Crystal record: NaKAuP (Ama2)

NaKAuP was derived from RbKAuP (Ama2) by replacing Rb by Na.

Method
r2SCAN: meta-GGA DFT (our DFT code), gave the structure
HSE06: hybrid DFT (VASP), at the r2SCAN geometry
PBEsol: plane-wave DFT (our DFT code), relaxed for itself

Computing times, on virtual CPUs of a shared AMD EPYC server
Method | k-points | One run
r2SCAN (our DFT code) | 4×5×5 | 60 s on 1 CPU
PBEsol (our DFT code) | 4×5×5 | 39 s on 1 CPU
r2SCAN+D3(BJ) (GPAW) | 4×5×5 | not given
DD-r2SCANH+SOC (our DFT code) | 3×3×3 | 4.1 min on 4 CPUs
HSE06 (VASP) | 3×3×3 | not given
One run is the wall time to compute the 8-atom cell from scratch, at fixed geometry with those k-points, plus any analysis of its bands, orbitals and charges, which differs between methods. One run of DD-r2SCANH+SOC (our DFT code) leaves out the run for its permittivity. Semilocal runs correct the energies, forces and stresses of HSE06 (VASP) for a coarse k-mesh, and a single run's time leaves them out.

A machine-learned potential finds that this structure, once disturbed, distorts and gains at least 9 meV per atom. The formation energy's elemental references include orthorhombic P. The HSE06 k-mesh is coarse, which can put its gap about 0.05 eV off.

Structure
data_NaKAuP
_symmetry_space_group_name_H-M 'Ama2'
_symmetry_Int_Tables_number 40
_cell_length_a 6.068
_cell_length_b 7.165
_cell_length_c 9.25
_cell_angle_alpha 90
_cell_angle_beta 90
_cell_angle_gamma 90
loop_
_atom_site_label
_atom_site_fract_x
_atom_site_fract_y
_atom_site_fract_z
P1 0.25 0.2415 0.8182
K1 0.25 0.3504 0.154
Na1 0.75 0.1453 0.0058
Au1 0 0 0.3324

Properties
Band gap (eV): r2SCAN gives 1.03, HSE06 gives 1.35, PBEsol gives 0.76
Formation energy (eV/atom): r2SCAN gives −0.553, PBEsol gives −0.438
Volume per atom (Å³): r2SCAN gives 25.14, PBEsol gives 24.59
Harmonic-mean electron mass (m_e): r2SCAN gives 0.355, HSE06 gives 0.333, PBEsol gives 0.303
Harmonic-mean hole mass (m_e): r2SCAN gives 0.75, HSE06 gives 0.71, PBEsol gives 0.66
Highest TO phonon at Γ (cm⁻¹): r2SCAN gives 331, PBEsol gives 333

In r2SCAN the gap is indirect. In GPAW, PBEsol gives a harmonic-mean electron mass of 0.341 m_e (while in our DFT code it gives 0.303 m_e).

Stability
At 0 K, r2SCAN finds no imaginary vibration at the zone centre, though PBEsol finds almost no stiffness against one strain.